Orthorhombic Ni10Au2In3Co from first principles

This crystal was modelled from Ni3In (Pm-3m) by replacing 16.7% of the Ni by Co in an ordered pattern, then replacing Co by Au, then replacing 25% of the In by Co in an ordered pattern.

How was it computed?
The DFT code relaxed the cell in PBEsol, with the DFT code's soft PAW datasets, plane waves to 420 eV, Gaussian smearing of 0.1 eV. That geometry also served for the hybrid HSE06. A copy was also relaxed with the machine-learned potential PET-OMat-S.

Computing times, on virtual CPUs of a shared AMD EPYC server
Method | k-points | One run
PBEsol | 6×6×4 | 1.9 min on 2 CPUs
r2SCAN | 6×6×4 | 3.9 min on 2 CPUs
HSE06 | 6×6×4 | 4.2 min on 16 CPUs
PET-OMat-S | n/a | 1 s on 1 CPU
PBEsol+DMFT (w2dynamics) | 6×6×6 | not given
One run is the wall time to compute the 16-atom cell from scratch, at fixed geometry with those k-points, plus any analysis of its bands, orbitals and charges, which differs between methods. DMFT's k-points and times are for primitive cells, which can have fewer atoms, and one run covers its bands and all the iterations of its loop.

HSE06 tends to make a metal's bands too wide and its moments too large, so a GGA is often nearer to measurement. The spins were started parallel, and another order may lie lower.

Where are the atoms?
{"space_group": "Pmmm (No. 47)", "abc_angstrom": [5.368, 5.404, 7.125], "angles": [90, 90, 90], "sites": [["Au", "1b", 0.5, 0, 0], ["Au", "1g", 0, 0.5, 0.5], ["Ni", "1e", 0, 0.5, 0], ["Ni", "1d", 0.5, 0, 0.5], ["Ni", "8A", 0.2373, 0.2422, 0.2393], ["Co", "1a", 0, 0, 0], ["In", "1h", 0.5, 0.5, 0.5], ["In", "1f", 0.5, 0.5, 0], ["In", "1c", 0, 0, 0.5]]}

What is known of its stability?
At 0 K, PET-OMat-S finds no imaginary vibration in a supercell of 64 atoms. Its PBEsol energy of mixing from Ni5AuIn2 and Ni5AuCo2 in the I4/mmm structure is +21 meV/atom.

What does the calculation predict?
Property | Method and value
Formation energy (eV/atom) | PBEsol gives 0.003, PET-OMat-S gives 0.013
Spin moment per atom (μB) | PBEsol gives 0.30, HSE06 gives 0.53
Volume per atom (Å³) | PBEsol gives 12.92, PET-OMat-S gives 13.43
Bulk modulus (GPa) | PBEsol gives 180, PET-OMat-S gives 155

It has no band gap in PBEsol, and the states at the Fermi level are mainly Ni d. It has none in HSE06 either. Dynamical mean-field theory (PBEsol+DMFT in w2dynamics; U = 7.3 eV and J = 0.88 eV on Co d; U = 8.5 eV and J = 0.93 eV on Ni d) describes the paramagnet at 600 K. Such results depend on U and J. The paramagnet is a metal whose carriers scatter off the localised d electrons of Co, so no mass enhancement is given. It has unscreened d moments of up to 1.7 μB.